Relaxed structures: La2RuAlO6

Hydrostatic pressure was applied to La2RuAlO6. The atoms and the lattice relaxed at each pressure.

La2RuAlO6 (P4/mmm), at 4 GPa, relaxed in PBEsol (VASP):
{"group": "P4/mmm", "cell": {"a": 3.83, "c": 7.645}, "sites": [["Al", "1b", 0, 0, 0.5], ["La", "2h", 0.5, 0.5, 0.253], ["O", "2e", 0, 0.5, 0.5], ["O", "2f", 0, 0.5, 0], ["O", "2g", 0, 0, 0.2607], ["Ru", "1a", 0, 0, 0]]}

La2RuAlO6 (P4/mmm), at 8 GPa, relaxed in PBEsol (VASP):
{"group": "P4/mmm", "cell": {"a": 3.809, "c": 7.6}, "sites": [["Al", "1b", 0, 0, 0.5], ["La", "2h", 0.5, 0.5, 0.253], ["O", "2e", 0, 0.5, 0.5], ["O", "2f", 0, 0.5, 0], ["O", "2g", 0, 0, 0.2608], ["Ru", "1a", 0, 0, 0]]}

La2RuAlO6 (P4/mmm), at 16 GPa, relaxed in PBEsol (VASP):
{"group": "P4/mmm", "cell": {"a": 3.771, "c": 7.52}, "sites": [["Al", "1b", 0, 0, 0.5], ["La", "2h", 0.5, 0.5, 0.253], ["O", "2e", 0, 0.5, 0.5], ["O", "2f", 0, 0.5, 0], ["O", "2g", 0, 0, 0.2609], ["Ru", "1a", 0, 0, 0]]}
